Relaxed structures: Sc2Ni2Sn

Films of Sc2Ni2Sn with (100) faces were cut to different thicknesses. Each has the bulk's composition, and bare surfaces. The in-plane lattice was held at the bulk's, and all atoms relaxed.

Sc2Ni2Sn (P4/mbm), relaxed in LDA (VASP):
{"group": "P4/mbm", "cell": {"a": 6.992, "c": 3.247}, "sites": [["Ni", "4g", 0.1245, 0.3755, 0], ["Sc", "4h", 0.1692, 0.6692, 0.5], ["Sn", "2a", 0, 0, 0]]}

The (100) surface of Sc2Ni2Sn (P4/mbm), 3.5 Å film, relaxed in LDA (VASP):
5
Lattice="6.9919 0 0 0 3.2468 0 0 0 15.3658" pbc="T T F"
Sc 5.937 1.623 6.596
Ni 1.024 0 6.987
Sn 3.496 0 7.683
Ni 5.968 0 8.379
Sc 1.055 1.623 8.77

The (100) surface of Sc2Ni2Sn (P4/mbm), 7.0 Å film, relaxed in LDA (VASP):
10
Lattice="6.9919 0 0 0 3.2468 0 0 0 18.8617" pbc="T T F"
Sc 5.864 1.623 6.65
Ni 0.911 0 6.914
Sn 3.462 0 7.596
Ni 6.083 0 8.538
Sc 1.159 1.623 8.873
Sc 4.655 1.623 9.988
Ni 2.587 0 10.324
Sn 6.958 0 11.265
Ni 4.407 0 11.948
Sc 2.368 1.623 12.212

The (100) surface of Sc2Ni2Sn (P4/mbm), 10.5 Å film, relaxed in LDA (VASP):
15
Lattice="6.9919 0 0 0 3.2468 0 0 0 22.3576" pbc="T T F"
Sc 5.922 1.623 6.676
Ni 0.966 0 6.926
Sn 3.505 0 7.641
Ni 6.114 0 8.523
Sc 1.189 1.623 8.893
Sc 4.699 1.623 10.024
Ni 2.651 0 10.279
Sn 0 0 11.179
Ni 4.341 0 12.079
Sc 2.293 1.623 12.334
Sc 5.803 1.623 13.465
Ni 0.878 0 13.835
Sn 3.486 0 14.716
Ni 6.026 0 15.432
Sc 1.07 1.623 15.681
